Crystal record: CAsF5N2OSe2 (P21/c)

This crystal was modelled from CAsF5N2OS2 (P21/c) by replacing S by Se.

Method
Structure relaxed by HSE06+D3 in the program VASP. Relaxed separately: r2SCAN+D3(BJ) (our DFT code) and the machine-learned potential SevenNet-0+D3(BJ).

Computing times, on virtual CPUs of a shared AMD EPYC server
Method | k-points | One run
HSE06+D3 (VASP) | 2×2×2 | not given
r2SCAN+D3(BJ) (our DFT code) | 3×2×3 | 1.7 min on 4 CPUs
r2SCAN+rVV10 (our DFT code) | 3×2×3 | 25 s on 4 CPUs
HISS (our DFT code) | 2×2×2 | 2.6 min on 4 CPUs
SevenNet-0+D3(BJ) | n/a | under 1 s on 1 CPU
One run is the wall time to compute the 48-atom cell from scratch, at fixed geometry with those k-points, plus any analysis of its bands, orbitals and charges, which differs between methods. Semilocal runs correct the energies, forces and stresses of HSE06+D3 (VASP) and HISS (our DFT code) for a coarse k-mesh, and a single run's time leaves them out.

The formation energy's elemental references include diamond-cubic C. HSE06+D3 (VASP): In tests on layered crystals, this functional mostly had a layer's own lattice within 1%, but put the layers 2 to 3% too far apart. The HSE06+D3 k-mesh is coarse, which can put its gap about 0.05 eV off.

Structure
data_CAsF5N2OSe2
_symmetry_space_group_name_H-M 'P21/c'
_symmetry_Int_Tables_number 14
_cell_length_a 8.151
_cell_length_b 10.431
_cell_length_c 10.024
_cell_angle_alpha 90
_cell_angle_beta 118.9
_cell_angle_gamma 90
loop_
_atom_site_label
_atom_site_fract_x
_atom_site_fract_y
_atom_site_fract_z
C1 0.0028 0.1741 0.1782
N1 0.1251 0.0708 0.4536
N2 0.1665 0.2255 0.2603
O1 0.9036 0.2046 0.0353
F1 0.5951 0.1301 0.0152
F2 0.486 0.4459 0.2504
F3 0.599 0.2241 0.324
F4 0.2113 0.8792 0.2276
F5 0.2163 0.0247 0.0356
Se1 0.0809 0.5575 0.2183
Se2 0.2875 0.1755 0.4514
As1 0.3119 0.875 0.1097

Stability
At 0 K, rVV10 in our DFT code finds no imaginary vibration at the zone centre.

Properties
Property | HSE06+D3 | r2SCAN+D3(BJ) | SevenNet-0+D3(BJ)
Band gap (eV) | 3.29 | 2.40 | n/a
Formation energy (eV/atom) | n/a | −1.107 | −1.009
Volume per atom (Å³) | 15.55 | 14.81 | 14.60
Bulk modulus (GPa) | n/a | n/a | 15

In HSE06+D3 the gap is nearly direct; the valence edge is mainly Se p; the conduction edge is mainly Se p and N p. Local-orbital vdW-DF in the program SIESTA disagrees on the volume per atom, giving 16.79 Å³.